Relaxed structures: NbMoPt14

One point defect at a time was put into NbMoPt14: Pt vacancy (site 3 of 5); Pt vacancy (site 4 of 5); N interstitial. The perfect cell has 32 atoms. Its lattice was held, and the atoms relaxed.

A neutral Pt vacancy (site 3 of 5) in NbMoPt14 (P4/mmm), 32-atom cell, relaxed in r2SCAN:
{"group": "Fmmm", "cell": {"a": 11.121, "b": 11.121, "c": 15.907}, "sites": [["Mo", "8c", 0, 0.25, 0.25], ["Nb", "8d", 0.25, 0, 0.25], ["Pt", "4a", 0, 0, 0], ["Pt", "8e", 0.25, 0.25, 0], ["Pt", "8f", 0.25, 0.25, 0.25], ["Pt", "8g", 0.245, 0, 0.5], ["Pt", "8h", 0, 0.246, 0.5], ["Pt", "8i", 0, 0, 0.2517], ["Pt", "32p", 0.124, 0.1252, 0.3722], ["Pt", "32p", 0.1246, 0.1255, 0.1283]]}

A neutral Pt vacancy (site 3 of 5) in NbMoPt14 (P4/mmm), 32-atom cell, relaxed in PBEsol:
{"group": "Fmmm", "cell": {"a": 11.067, "b": 11.067, "c": 15.79}, "sites": [["Mo", "8c", 0, 0.25, 0.25], ["Nb", "8d", 0.25, 0, 0.25], ["Pt", "4a", 0, 0, 0], ["Pt", "8e", 0.25, 0.25, 0], ["Pt", "8f", 0.25, 0.25, 0.25], ["Pt", "8g", 0.245, 0, 0.5], ["Pt", "8h", 0, 0.2456, 0.5], ["Pt", "8i", 0, 0, 0.2515], ["Pt", "32p", 0.124, 0.1251, 0.3725], ["Pt", "32p", 0.1246, 0.1255, 0.1278]]}

A neutral Pt vacancy (site 4 of 5) in NbMoPt14 (P4/mmm), 32-atom cell, relaxed in r2SCAN:
{"group": "Fmmm", "cell": {"a": 11.121, "b": 11.121, "c": 15.907}, "sites": [["Mo", "8h", 0, 0.2477, 0], ["Nb", "8g", 0.2427, 0, 0], ["Pt", "4b", 0, 0, 0.5], ["Pt", "8c", 0, 0.25, 0.25], ["Pt", "8d", 0.25, 0, 0.25], ["Pt", "8e", 0.25, 0.25, 0], ["Pt", "8f", 0.25, 0.25, 0.25], ["Pt", "8i", 0, 0, 0.2494], ["Pt", "32p", 0.1208, 0.1221, 0.1175], ["Pt", "32p", 0.1255, 0.1266, 0.3789]]}

A neutral Pt vacancy (site 4 of 5) in NbMoPt14 (P4/mmm), 32-atom cell, relaxed in PBEsol:
{"group": "Fmmm", "cell": {"a": 11.067, "b": 11.067, "c": 15.79}, "sites": [["Mo", "8h", 0, 0.2477, 0], ["Nb", "8g", 0.2431, 0, 0], ["Pt", "4b", 0, 0, 0.5], ["Pt", "8c", 0, 0.25, 0.25], ["Pt", "8d", 0.25, 0, 0.25], ["Pt", "8e", 0.25, 0.25, 0], ["Pt", "8f", 0.25, 0.25, 0.25], ["Pt", "8i", 0, 0, 0.2494], ["Pt", "32p", 0.121, 0.1223, 0.1182], ["Pt", "32p", 0.1254, 0.1265, 0.3786]]}

A neutral N interstitial in NbMoPt14 (P4/mmm), 32-atom cell, relaxed in r2SCAN:
33
Lattice="5.5603 5.5603 0 5.5603 -5.5603 0 5.5603 0 -7.9533" pbc="T T T"
Mo 8.349 -2.772 -7.949
Nb 11.13 0.035 -7.945
Pt 11.162 2.789 -7.94
Nb 11.13 5.542 -7.945
Pt 10.96 -2.772 -7.832
Mo 8.541 2.789 -7.831
Pt 12.523 -1.389 -6.051
Pt 6.962 1.406 -6.051
Pt 9.705 -4.17 -5.994
Pt 6.982 -1.386 -6.029
Pt 9.705 -1.373 -5.994
Pt 9.777 1.391 -6.014
Pt 12.542 1.403 -6.029
Pt 9.777 4.186 -6.014
Pt 5.58 -2.772 -3.987
Pt 8.361 -2.772 -3.971
Pt 11.135 -0.043 -4.016
Pt 5.574 0.06 -4.016
Pt 8.383 0.059 -4.021
Pt 5.585 2.789 -3.982
Pt 8.375 2.789 -3.989
Pt 8.383 5.518 -4.021
Pt 6.947 -4.338 -2.119
Pt 6.947 -1.205 -2.119
Pt 4.195 -1.373 -1.925
Pt 9.759 -1.389 -1.93
Pt 4.198 1.406 -1.93
Pt 9.756 1.39 -1.925
Pt 6.992 1.453 -1.915
Pt 6.992 4.125 -1.915
N 7.002 -2.772 -0.995
Pt 2.784 0.009 -0.009
Pt 8.344 0.008 -0.009

A neutral N interstitial in NbMoPt14 (P4/mmm), 32-atom cell, relaxed in PBEsol:
33
Lattice="5.5334 5.5334 0 5.5334 -5.5334 0 5.5334 0 -7.895" pbc="T T T"
Mo 8.305 -2.758 -7.891
Nb 5.545 -0.013 -7.889
Nb 11.079 0.03 -7.889
Pt 11.11 2.775 -7.884
Pt 10.902 -2.758 -7.771
Mo 8.498 2.775 -7.781
Pt 6.946 -1.379 -5.978
Pt 12.463 -1.383 -6
Pt 6.93 1.4 -6
Pt 9.729 1.385 -5.966
Pt 12.48 1.395 -5.978
Pt 9.729 4.165 -5.966
Pt 9.657 -4.151 -5.943
Pt 9.657 -1.365 -5.943
Pt 5.553 -2.758 -3.957
Pt 11.08 -0.04 -3.987
Pt 5.547 0.057 -3.987
Pt 8.342 0.06 -3.99
Pt 5.558 2.775 -3.954
Pt 8.333 2.775 -3.96
Pt 8.342 5.491 -3.99
Pt 8.318 -2.758 -3.941
Pt 6.918 -4.318 -2.104
Pt 6.918 -1.198 -2.104
Pt 4.177 -1.367 -1.918
Pt 9.713 -1.382 -1.924
Pt 4.179 1.399 -1.924
Pt 6.957 1.444 -1.908
Pt 9.71 1.384 -1.918
Pt 6.957 4.106 -1.908
N 6.955 -2.758 -0.988
Pt 2.775 0.007 -0.007
Pt 8.308 0.01 -0.007
